ZrPtSi2 (R-3m)

This crystal was built from ZrCoSi2 (R-3m) by replacing Co by Pt.

Method
r2SCAN: meta-GGA DFT (our DFT code), gave the structure
HSE06: hybrid DFT (our DFT code), relaxed for itself

Computing times, on virtual CPUs of a shared AMD EPYC server
Method | k-points | One run
r2SCAN (our DFT code) | 12×12×12 | 39 s on 1 CPU
MS2 (VASP) | 12×12×12 | not given
HSEsol (our DFT code) | 10×10×10 | 39 s on 6 CPUs
HSE06 (our DFT code) | 10×10×10 | 35 s on 6 CPUs
One run is the wall time to compute the 4-atom cell from scratch, at fixed geometry with those k-points, plus any analysis of its bands, orbitals and charges, which differs between methods.

The plasma energy is the unscreened one, from the bands' slopes on the Fermi surface, which was sampled on a fine grid of its own, and not on the k-mesh. It is not the plasmon's energy, which is shifted by transitions between bands. Among metals that have been measured, Drude fits to optical data mostly come within 10% of such values for simple and noble metals. They are up to about 40% lower for transition metals and their compounds, and lower still for strongly correlated ones. The mean over directions is a root mean square. Spin-orbit coupling can matter with Pt: in tests on metals with 5d elements, it lowered the plasma energy by 5% typically and 17% at most. The resistivity is only the part that phonons cause in a perfect, ordered crystal, by the Boltzmann equation with harmonic phonons and no thermal expansion. In tests, half of 74 compounds measured 1.1 to 2 times r2SCAN's value, or 1.2 to 2.1 times PBEsol's, in part from their defects. A quarter measured more, carbides often several times as much, and a few about a third less than was computed. Spin-orbit coupling is left out, and can matter with Pt: in tests with Ta, W, Re, Ir and Pt, leaving it out put the resistivity 4 to 36% low. The mean over directions is the inverse of the mean conductivity, and is near a polycrystal's value. HSE06 tends to make a metal's bands too wide and its moments too large, so a GGA is often nearer to measurement.

Structure
The crystal is trigonal (R-3m). Its primitive cell in JSON:
{"lattice_angstrom": [[-3.9747, 0.0, 0.0], [1.9874, -3.4422, 0.0], [1.9874, 1.1474, 4.8012]], "species": ["Si", "Si", "Pt", "Zr"], "fractional": [[0.4527, 0.2264, 0.6791], [0.5473, 0.7736, 0.3209], [0.0, 0.5, 0.5], [0.0, 0.0, 0.0]]}

Properties
Method | Formation energy (eV/atom) | Volume per atom (Å³) | Resistivity from phonons at 300 K (mean over directions), in μΩ cm | Drude plasma energy (mean over directions), in eV
r2SCAN | −0.740 | 16.42 | 21.6 | 3.61
HSE06 | −0.816 | 16.26 | n/a | n/a

It has no band gap in r2SCAN. It has none in HSEsol or HSE06 either.

Stability
At 0 K, r2SCAN finds no imaginary vibration in a supercell of 256 atoms.